Relaxed structures: MnFe2Al

In MnFe2Al, one Fe atom in 16 was replaced by Ni, Cu or Ru. All runs used one cell of 32 atoms, in which the atoms and the lattice relaxed.

Ni substituting for Fe in MnFe2Al (I4/mmm), 1 in 16, spin-polarized, relaxed in PBEsol:
32
Lattice="-5.6046 5.6039 -0.0018 5.6046 5.6039 -0.0018 -5.6046 0.0018 -5.6039" pbc="T T T"
Al -5.605 2.798 -5.599
Al -8.41 5.612 -5.599
Mn -5.604 5.607 -5.604
Al -5.597 8.405 -5.604
Ni -4.214 1.402 -4.203
Fe -7.003 4.209 -4.203
Fe -4.197 4.206 -4.207
Fe -1.399 4.199 -4.205
Fe -6.998 7.006 -4.205
Fe -4.202 7.006 -4.205
Fe -1.417 7.006 -4.205
Fe -4.197 9.806 -4.203
Al -2.805 2.796 -2.809
Al -5.597 5.607 -2.806
Mn -2.799 5.603 -2.802
Al -0.001 5.611 -2.809
Mn -5.604 8.405 -2.806
Al -2.806 8.408 -2.804
Mn -0.02 8.422 -2.789
Mn -2.788 11.191 -2.788
Fe -1.399 1.401 -1.406
Fe -4.194 4.203 -1.402
Fe -1.404 4.203 -1.402
Fe 1.38 4.203 -1.402
Fe -4.197 7.008 -1.405
Fe -1.399 7.006 -1.398
Fe 1.407 7.002 -1.401
Fe -1.4 9.807 -1.404
Mn -2.799 2.804 -0.003
Al 2.799 5.603 -0.003
Mn -2.788 8.423 -0.02
Mn -0.02 11.192 -0.019

Cu substituting for Fe in MnFe2Al (I4/mmm), 1 in 16, spin-polarized, relaxed in PBEsol:
32
Lattice="-5.6101 5.6119 0.0003 5.6101 5.6119 0.0003 -5.6101 -0.0003 -5.6119" pbc="T T T"
Mn -5.606 5.615 -5.608
Al -5.602 8.414 -5.607
Cu -4.223 1.403 -4.209
Fe -7.008 4.212 -4.205
Fe -4.202 4.218 -4.214
Fe -1.398 4.205 -4.212
Fe -7.001 7.015 -4.209
Fe -4.203 7.015 -4.209
Fe -1.424 7.015 -4.209
Fe -4.202 9.812 -4.203
Al -2.802 2.807 -2.804
Al -5.602 5.616 -2.81
Mn -2.804 5.611 -2.805
Al -0.009 5.608 -2.802
Mn -5.606 8.414 -2.809
Al -2.807 8.419 -2.804
Mn -0.023 8.438 -2.785
Mn -2.786 11.205 -2.787
Fe -1.398 1.399 -1.406
Fe -4.208 4.209 -1.403
Fe -1.41 4.209 -1.403
Fe 1.384 4.209 -1.403
Fe -4.202 7.02 -1.412
Fe -1.398 7.018 -1.399
Fe 1.408 7.01 -1.394
Fe -1.399 9.821 -1.402
Mn -2.804 2.806 0
Al -0.009 2.809 -0.003
Al -2.802 5.61 -0.001
Al 2.803 5.611 -0.001
Mn -2.786 8.436 -0.018
Mn -0.023 11.203 -0.02

Ru substituting for Fe in MnFe2Al (I4/mmm), 1 in 16, spin-polarized, relaxed in PBEsol:
{"group": "I-4m2", "cell": {"a": 7.951, "c": 11.225}, "sites": [["Al", "8i", 0, 0.2456, 0.6228], ["Al", "8i", 0, 0.2506, 0.1254], ["Fe", "2a", 0, 0, 0], ["Fe", "2b", 0, 0, 0.5], ["Fe", "2c", 0, 0.5, 0.25], ["Fe", "4e", 0, 0, 0.2493], ["Fe", "4f", 0, 0.5, 0.0012], ["Fe", "8g", 0.2492, 0.2492, 0], ["Fe", "8h", 0.2489, 0.2511, 0.25], ["Mn", "8i", 0, 0.246, 0.8772], ["Mn", "8i", 0, 0.2507, 0.3746], ["Ru", "2d", 0, 0.5, 0.75]]}
